Relaxed structures: SrCo3Ge2

In SrCo3Ge2, one Ge atom in 12 was replaced by Al or As. All runs used one cell of 36 atoms, in which the atoms and the lattice relaxed.

Al substituting for Ge in SrCo3Ge2 (P6/mmm), 1 in 12, relaxed in r2SCAN:
{"group": "R32", "cell": {"a": 9.481, "c": 21.189}, "sites": [["Al", "3b", 0, 0, 0.5], ["Co", "18f", 0.0005, 0.1701, 0.2493], ["Co", "18f", 0.001, 0.1655, 0.5867], ["Co", "18f", 0.0016, 0.1672, 0.0847], ["Ge", "3a", 0, 0, 0], ["Ge", "6c", 0, 0, 0.1678], ["Ge", "6c", 0, 0, 0.3305], ["Ge", "9d", 0, 0.3286, 0], ["Ge", "9e", 0, 0.3198, 0.5], ["Sr", "9d", 0, 0.6655, 0], ["Sr", "9e", 0, 0.6615, 0.5]]}

Al substituting for Ge in SrCo3Ge2 (P6/mmm), 1 in 12, relaxed in PBEsol:
{"group": "R32", "cell": {"a": 9.345, "c": 21.361}, "sites": [["Al", "3b", 0, 0, 0.5], ["Co", "18f", 0.0005, 0.1695, 0.2494], ["Co", "18f", 0.0007, 0.1656, 0.5862], ["Co", "18f", 0.0013, 0.1671, 0.0844], ["Ge", "3a", 0, 0, 0], ["Ge", "6c", 0, 0, 0.1676], ["Ge", "6c", 0, 0, 0.331], ["Ge", "9d", 0, 0.3295, 0], ["Ge", "9e", 0, 0.3218, 0.5], ["Sr", "9d", 0, 0.6657, 0], ["Sr", "9e", 0, 0.6619, 0.5]]}

As substituting for Ge in SrCo3Ge2 (P6/mmm), 1 in 12, relaxed in r2SCAN:
{"group": "R32", "cell": {"a": 9.492, "c": 21.114}, "sites": [["As", "3b", 0, 0, 0.5], ["Co", "18f", 0, 0.1653, 0.2502], ["Co", "18f", 0.0006, 0.1674, 0.9174], ["Co", "18f", 0.0007, 0.1674, 0.4185], ["Ge", "3a", 0, 0, 0], ["Ge", "6c", 0, 0, 0.1659], ["Ge", "6c", 0, 0, 0.3345], ["Ge", "9d", 0, 0.336, 0], ["Ge", "9e", 0, 0.3399, 0.5], ["Sr", "9d", 0, 0.6676, 0], ["Sr", "9e", 0, 0.6688, 0.5]]}

As substituting for Ge in SrCo3Ge2 (P6/mmm), 1 in 12, relaxed in PBEsol:
{"group": "R32", "cell": {"a": 9.365, "c": 21.242}, "sites": [["As", "3b", 0, 0, 0.5], ["Co", "18f", 0, 0.1655, 0.7498], ["Co", "18f", 0.0007, 0.1674, 0.4184], ["Co", "18f", 0.0007, 0.1674, 0.9173], ["Ge", "3a", 0, 0, 0], ["Ge", "6c", 0, 0, 0.1661], ["Ge", "6c", 0, 0, 0.3345], ["Ge", "9d", 0, 0.3357, 0], ["Ge", "9e", 0, 0.3396, 0.5], ["Sr", "9d", 0, 0.6675, 0], ["Sr", "9e", 0, 0.6688, 0.5]]}
